Crystal record: Ag6CuPt7 (Amm2)

Ag6CuPt7 was derived from Ag3Cu4 (I4/mmm) by replacing 87.5% of the Cu by Pt in an ordered pattern.

Method
r2SCAN: meta-GGA DFT (VASP), gave the structure
PBEsol: plane-wave DFT (VASP), relaxed for itself
MACE-MPA-0: machine-learned potential, relaxed for itself

Computing times, on virtual CPUs of a shared Intel Xeon server
Method | k-points | One run
r2SCAN (VASP) | 8×8×8 | 9 min on 16 CPUs
PBEsol (VASP) | 8×8×8 | 3.4 min on 12 CPUs
MACE-MPA-0 | n/a | under 1 s on 1 CPU
One run is the wall time to compute the 14-atom cell from scratch, at fixed geometry with those k-points, plus any analysis of its bands, orbitals and charges, which differs between methods.

In a related crystal, the density of states within 0.4 eV of E_F still moved on a denser k-mesh. The density of states is a broadened average over interpolated bands, and can be 20% or more from the value at the Fermi level itself.

Structure
The crystal is orthorhombic (Amm2). Its primitive cell in extended XYZ format, in Å:
14
Lattice="2.7888 2.7888 0 2.804 -2.804 0 -1.3944 -1.3944 -14.1477" pbc="T T T"
Pt 1.394 1.394 -9.898
Pt 1.402 -1.402 -9.975
Pt 2.796 -0.008 -4.249
Pt 0 0 -4.254
Pt 1.394 1.394 -6.102
Pt 2.796 -0.008 -7.963
Pt 0 0 -7.956
Cu 1.402 -1.402 -6.1
Ag 0 0 -0.018
Ag 2.796 -0.008 -0.012
Ag 1.394 1.394 -2.164
Ag 1.402 -1.402 -2.165
Ag 2.796 -0.008 -12.017
Ag 0 0 -12.012

Stability
At 0 K, MACE-MPA-0 finds no imaginary vibration in a supercell of 56 atoms. Its r2SCAN energy of mixing from Ag3Cu4 and Ag3Pt4 in the I4/mmm structure is −44 meV/atom.

Properties
Formation energy (eV/atom): r2SCAN gives −0.041, PBEsol gives −0.024, MACE-MPA-0 gives −0.024
Volume per atom (Å³): r2SCAN gives 15.80, PBEsol gives 15.36, MACE-MPA-0 gives 16.24
Bulk modulus (GPa): MACE-MPA-0 gives 141
Density of states within 0.4 eV of E_F (states/eV per atom): r2SCAN gives 0.67, PBEsol gives 0.72

It has no band gap in r2SCAN, and the states at the Fermi level are mainly Pt d.